Computed properties of Co3NiGeSi3 (R3)

This crystal was modelled from Co3PtGeSi3 (R3; itself made from CoSi by substitution) by replacing Pt by Ni.

PBE: plane-wave DFT, gave the structure
MACE-MPA-0: machine-learned potential, relaxed for itself

Computing times, on virtual CPUs of a shared Intel Xeon (Granite Rapids) server
Method | k-points | One run
PBE | 8×8×8 | 2.5 min on 1 CPU
MACE-MPA-0 | n/a | under 1 s on 1 CPU
One run is the wall time to compute the 8-atom cell from scratch, at fixed geometry with those k-points, plus any analysis of its bands, orbitals and charges, which differs between methods.

The density of states is a broadened average over interpolated bands, and can be 20% or more from the value at the Fermi level itself. The properties listed below are for a state with no moment on Co or Ni.

The crystal is trigonal, R3 (No. 146, hexagonal axes), with a = 6.342 Å, c = 7.852 Å. Its sites are Si 9b (0.0650, 0.4397, 0.279); Co 9b (0.3139, 0.4041, 0.051); Ge 3a (0, 0, 0.158); Ni 3a (0, 0, 0.851).

At 0 K, MACE-MPA-0 finds no imaginary vibration in a supercell of 64 atoms.

Formation energy (eV/atom): PBE gives −0.451, MACE-MPA-0 gives −0.472
Volume per atom (Å³): PBE gives 11.40, MACE-MPA-0 gives 11.23
Bulk modulus (GPa): MACE-MPA-0 gives 218
Density of states at E_F (states/eV per atom): PBE gives 0.41

It has no band gap in PBE, and the states at the Fermi level are mainly Co d.